Relaxed structures: Au2Al

Films of Au2Al with (001) faces were cut to different thicknesses. Each has the bulk's composition, and bare surfaces. The in-plane lattice was held at the bulk's, and all atoms relaxed.

Au2Al (I41/amd), relaxed in LDA (SIESTA):
{"group": "I4_1/amd", "origin": 2, "cell": {"a": 3.008, "c": 22.23}, "sites": [["Al", "4b", 0, 0.25, 0.375], ["Au", "8e", 0, 0.25, 0.8039]]}

The (001) surface of Au2Al (I41/amd), 5.7 Å film, relaxed in r2SCAN (VASP):
3
Lattice="2.9982 0 0 0 2.9982 0 0 0 16.262" pbc="T T F"
Au 1.499 1.499 6.53
Al 0 0 8.131
Au 1.499 1.499 9.732

The (001) surface of Au2Al (I41/amd), 5.7 Å film, relaxed in PBEsol (VASP):
3
Lattice="2.9836 0 0 0 2.9836 0 0 0 16.262" pbc="T T F"
Au 1.492 1.492 6.528
Al 0 0 8.131
Au 1.492 1.492 9.734

The (001) surface of Au2Al (I41/amd), 5.7 Å film, relaxed in LDA (SIESTA):
3
Lattice="3.0084 0 0 0 3.0084 0 0 0 16.262" pbc="T T F"
Au 1.504 1.504 6.558
Al 0 0 8.131
Au 1.504 1.504 9.704

The (001) surface of Au2Al (I41/amd), 11.4 Å film, relaxed in r2SCAN (VASP):
6
Lattice="2.9982 0 0 0 2.9982 0 0 0 21.9706" pbc="T T F"
Au 1.499 1.499 6.549
Al 0 0 8.129
Au 1.499 1.499 9.753
Au 0 1.499 12.218
Al 1.499 0 13.842
Au 0 1.499 15.422

The (001) surface of Au2Al (I41/amd), 11.4 Å film, relaxed in PBEsol (VASP):
6
Lattice="2.9836 0 0 0 2.9836 0 0 0 21.9706" pbc="T T F"
Au 1.492 1.492 6.572
Al 0 0 8.155
Au 1.492 1.492 9.774
Au 0 1.492 12.196
Al 1.492 0 13.816
Au 0 1.492 15.399

The (001) surface of Au2Al (I41/amd), 11.4 Å film, relaxed in LDA (SIESTA):
6
Lattice="3.0084 0 0 0 3.0084 0 0 0 21.9706" pbc="T T F"
Au 1.504 1.504 6.647
Al 0 0 8.208
Au 1.504 1.504 9.794
Au 0 1.504 12.176
Al 1.504 0 13.762
Au 0 1.504 15.324

The (001) surface of Au2Al (I41/amd), 17.1 Å film, relaxed in r2SCAN (VASP):
9
Lattice="2.9982 0 0 0 2.9982 0 0 0 27.6792" pbc="T T F"
Au 1.499 1.499 6.517
Al 0 0 8.104
Au 1.499 1.499 9.728
Au 0 1.499 12.204
Al 1.499 0 13.84
Au 0 1.499 15.475
Au 0 0 17.951
Al 1.499 1.499 19.575
Au 0 0 21.162

The (001) surface of Au2Al (I41/amd), 17.1 Å film, relaxed in PBEsol (VASP):
9
Lattice="2.9836 0 0 0 2.9836 0 0 0 27.6792" pbc="T T F"
Au 1.492 1.492 6.565
Al 0 0 8.154
Au 1.492 1.492 9.774
Au 0 1.492 12.207
Al 1.492 0 13.84
Au 0 1.492 15.472
Au 0 0 17.905
Al 1.492 1.492 19.525
Au 0 0 21.114

The (001) surface of Au2Al (I41/amd), 17.1 Å film, relaxed in LDA (SIESTA):
9
Lattice="3.0084 0 0 0 3.0084 0 0 0 27.6792" pbc="T T F"
Au 1.504 1.504 6.727
Al 0 0 8.291
Au 1.504 1.504 9.872
Au 0 1.504 12.261
Al 1.504 0 13.84
Au 0 1.504 15.418
Au 0 0 17.807
Al 1.504 1.504 19.388
Au 0 0 20.952

The (001) surface of Au2Al (I41/amd), 22.8 Å film, relaxed in r2SCAN (VASP):
12
Lattice="2.9982 0 0 0 2.9982 0 0 0 33.3878" pbc="T T F"
Au 1.499 1.499 6.515
Al 0 0 8.101
Au 1.499 1.499 9.723
Au 0 1.499 12.199
Al 1.499 0 13.828
Au 0 1.499 15.45
Au 0 0 17.938
Al 1.499 1.499 19.559
Au 0 0 21.189
Au 1.499 0 23.664
Al 0 1.499 25.287
Au 1.499 0 26.873

The (001) surface of Au2Al (I41/amd), 22.8 Å film, relaxed in PBEsol (VASP):
12
Lattice="2.9836 0 0 0 2.9836 0 0 0 33.3878" pbc="T T F"
Au 1.492 1.492 6.569
Al 0 0 8.159
Au 1.492 1.492 9.779
Au 0 1.492 12.216
Al 1.492 0 13.847
Au 0 1.492 15.471
Au 0 0 17.917
Al 1.492 1.492 19.54
Au 0 0 21.171
Au 1.492 0 23.608
Al 0 1.492 25.229
Au 1.492 0 26.819

The (001) surface of Au2Al (I41/amd), 22.8 Å film, relaxed in LDA (SIESTA):
12
Lattice="3.0084 0 0 0 3.0084 0 0 0 33.3878" pbc="T T F"
Au 1.504 1.504 6.807
Al 0 0 8.371
Au 1.504 1.504 9.95
Au 0 1.504 12.342
Al 1.504 0 13.923
Au 0 1.504 15.495
Au 0 0 17.893
Al 1.504 1.504 19.465
Au 0 0 21.046
Au 1.504 0 23.438
Al 0 1.504 25.017
Au 1.504 0 26.58
